Relaxed structures: CdSnO3

One point defect at a time was put into CdSnO3: Sn-on-Cd antisite; Sn vacancy. The perfect cell has 30 atoms. Its lattice was held, and the atoms relaxed.

A neutral Sn-on-Cd antisite in CdSnO3 (C2/m), 30-atom cell, relaxed in PBEsol (VASP):
30
Lattice="-1.6736 0 7.1456 5.9782 -4.8858 -0.3632 5.9782 4.8858 -0.3632" pbc="T T T"
O 8.331 -1.654 0.414
O 8.331 1.654 0.414
Sn 9.844 0 0.617
O 2.357 0 0.758
O 5.114 -3.255 0.999
Sn 3.884 -1.624 0.951
O 5.142 0 0.987
Sn 3.884 1.624 0.951
O 5.114 3.255 0.999
Cd 7.019 -3.23 1.992
Cd 7.019 3.23 1.992
Cd 7.013 0 2.079
O 9.287 0 2.531
O 3.369 -1.548 2.92
O 3.369 1.548 2.92
O 7.01 -1.657 3.538
O 7.01 1.657 3.538
O 1.031 0 3.879
Sn 3.226 0 4.322
Cd 3.256 -3.265 4.381
Cd 3.256 3.265 4.381
O 5.135 -3.259 5.418
O 5.183 0 5.351
O 5.135 3.259 5.418
Sn 6.412 -1.64 5.462
Sn 6.412 1.64 5.462
O 7.914 0 5.704
Sn 0.388 0 5.82
O 1.898 -1.629 6.045
O 1.898 1.629 6.045

A neutral Sn vacancy in CdSnO3 (C2/m), 30-atom cell, spin-polarized, relaxed in PBEsol (VASP):
29
Lattice="-1.6736 0 7.1456 5.9782 -4.8858 -0.3632 5.9782 4.8858 -0.3632" pbc="T T T"
O 8.108 -1.38 0.389
O 8.335 1.629 0.373
Sn 9.799 -0.019 0.656
O 2.13 -0.249 0.752
Sn 3.821 -1.61 1.019
O 5.091 -3.257 1.13
O 5.029 -0.009 1.291
O 5.029 3.267 1.291
Cd 7.332 -3.257 1.559
Cd 6.969 -0.044 2.09
Cd 6.969 3.302 2.09
O 9.166 0.001 2.587
O 3.592 1.629 2.665
O 3.188 -1.629 2.95
O 7.051 -1.773 3.496
O 7.034 1.629 3.545
O 1.073 0.144 3.859
Cd 3.282 0.094 4.324
Cd 3.282 3.163 4.324
Cd 3.3 -3.257 4.444
O 5.199 -0.007 5.266
O 5.199 3.264 5.266
O 5.163 -3.257 5.509
Sn 6.463 -1.648 5.483
Sn 6.427 1.629 5.459
O 7.948 -0.029 5.696
Sn 0.485 0.019 5.846
O 1.927 1.629 5.907
O 1.97 -1.599 6.059
